Relaxed structures: Sn3Si2

One point defect at a time was put into Sn3Si2: Sn vacancy (site 1 of 6); Sn vacancy (site 3 of 6). The perfect cell has 30 atoms. Its lattice was held, and the atoms relaxed.

Sn3Si2 (Cm), relaxed in PBEsol (VASP):
{"group": "Cm", "cell": {"a": 14.212, "b": 4.318, "c": 10.526, "beta": 119.1}, "sites": [["Si", "2a", 0.0037, 0, 0.276], ["Si", "2a", 0.1024, 0.5, 0.8906], ["Si", "2a", 0.3064, 0.5, 0.4437], ["Si", "2a", 0.4868, 0.5, 0.4884], ["Sn", "2a", 0.085, 0.5, 0.6334], ["Sn", "2a", 0.1926, 0, 0.0382], ["Sn", "2a", 0.1992, 0, 0.3109], ["Sn", "2a", 0.2993, 0.5, 0.6852], ["Sn", "2a", 0.4112, 0, 0.8578], ["Sn", "2a", 0.4134, 0, 0.1259]]}

A neutral Sn vacancy (site 1 of 6) in Sn3Si2 (Cm), 30-atom cell, relaxed in r2SCAN (VASP):
29
Lattice="7.133 -6.4937 0.0206 7.133 6.4937 0.0206 -5.1612 0 9.2221" pbc="T T T"
Si 4.83 -4.517 0.93
Si 4.83 4.517 0.93
Si 5.179 0 1.109
Sn 7.777 0 1.324
Sn 7.39 -4.377 1.35
Sn 7.39 4.377 1.35
Sn 8.286 -2.175 3.049
Sn 1.201 0 2.968
Sn 8.286 2.175 3.049
Sn 3.976 -4.318 3.41
Sn 3.976 4.318 3.41
Sn 4.053 0 3.483
Si -2.539 0 4.792
Si 4.627 -2.194 4.859
Si 4.627 2.194 4.859
Si -0.159 0 5.213
Si 6.956 -2.244 5.281
Si 6.956 2.244 5.281
Sn 7.701 0 6.438
Sn 0.752 -2.093 6.539
Sn 0.752 2.093 6.539
Si 10.357 0 6.8
Si 3.413 -2.096 6.887
Si 3.413 2.096 6.887
Sn 3.786 -4.346 8.191
Sn 3.786 4.346 8.191
Sn 4.507 0 8.309
Sn -0.638 -2.172 9.025
Sn -0.638 2.172 9.025

A neutral Sn vacancy (site 1 of 6) in Sn3Si2 (Cm), 30-atom cell, relaxed in PBEsol (VASP):
29
Lattice="7.1062 -6.4763 0.0191 7.1062 6.4763 0.0191 -5.1436 0 9.1833" pbc="T T T"
Si 4.735 -4.594 0.867
Si 4.735 4.594 0.867
Si 5.176 0 1.09
Sn 7.315 -4.391 1.308
Sn 7.788 0 1.27
Sn 7.315 4.391 1.308
Sn 8.231 -2.188 3.019
Sn 1.198 0 2.969
Sn 8.231 2.188 3.019
Sn 3.944 -4.305 3.372
Sn 3.944 4.305 3.372
Sn 4.062 0 3.472
Si 4.617 -2.198 4.845
Si -2.561 0 4.764
Si 4.617 2.198 4.845
Si -0.178 0 5.201
Si 6.946 -2.233 5.269
Si 6.946 2.233 5.269
Sn 0.769 -2.081 6.52
Sn 7.599 0 6.522
Sn 0.769 2.081 6.52
Si 10.276 0 6.762
Si 3.432 -2.051 6.888
Si 3.432 2.051 6.888
Sn 3.766 -4.336 8.142
Sn 3.766 4.336 8.142
Sn 4.742 0 8.357
Sn -0.637 -2.186 8.993
Sn -0.637 2.186 8.993

A neutral Sn vacancy (site 3 of 6) in Sn3Si2 (Cm), 30-atom cell, relaxed in r2SCAN (VASP):
29
Lattice="7.133 -6.4937 0.0206 7.133 6.4937 0.0206 -5.1612 0 9.2221" pbc="T T T"
Si 5.528 -4.251 0.805
Si 5.066 0.049 1.023
Si 5.065 4.439 1.022
Sn 7.641 -0.135 1.334
Sn 7.64 4.624 1.333
Sn 8.267 -2.625 2.825
Sn 1.131 0.623 2.802
Sn 8.406 2.245 2.802
Sn 4.163 -4.249 3.171
Sn 3.929 0.085 3.39
Sn 3.932 4.404 3.39
Si 4.62 -6.364 4.7
Si 4.62 -2.134 4.699
Si 4.676 2.244 4.717
Si -0.168 0.132 5.047
Si 6.965 -2.137 5.068
Si 7.049 2.244 5.079
Sn 0.726 -2.036 6.257
Sn 7.86 0.031 6.277
Sn 0.584 2.244 6.423
Si 3.318 -6.347 6.694
Si 3.318 -2.153 6.694
Si 3.272 2.244 6.684
Sn 3.809 0.06 8.051
Sn 3.811 4.428 8.052
Sn 3.438 -4.249 8.36
Sn -0.57 -2.102 8.81
Sn 6.561 0.096 8.829
Sn -0.796 2.244 8.97

A neutral Sn vacancy (site 3 of 6) in Sn3Si2 (Cm), 30-atom cell, relaxed in PBEsol (VASP):
29
Lattice="7.1062 -6.4763 0.0191 7.1062 6.4763 0.0191 -5.1436 0 9.1833" pbc="T T T"
Si 5.675 -4.236 0.845
Si 5.031 0.048 1.016
Si 5.031 4.43 1.017
Sn 7.607 -0.111 1.319
Sn 7.607 4.586 1.32
Sn 8.184 -2.634 2.741
Sn 1.078 0.632 2.722
Sn 8.392 2.237 2.801
Sn 4.173 -4.237 3.139
Sn 3.877 0.08 3.372
Sn 3.876 4.396 3.372
Si 4.587 -6.344 4.684
Si 4.587 -2.132 4.685
Si 4.647 2.238 4.681
Si 6.936 -2.125 5.017
Si -0.17 0.125 4.997
Si 7.023 2.238 5.061
Sn 0.731 -2.024 6.235
Sn 7.837 0.025 6.254
Sn 0.57 2.238 6.375
Si 3.249 2.238 6.644
Si 3.314 -6.31 6.697
Si 3.314 -2.165 6.698
Sn 3.811 0.07 8.016
Sn 3.808 4.407 8.015
Sn 3.38 -4.238 8.413
Sn -0.543 -2.13 8.796
Sn 6.566 0.131 8.816
Sn -0.806 2.239 8.921
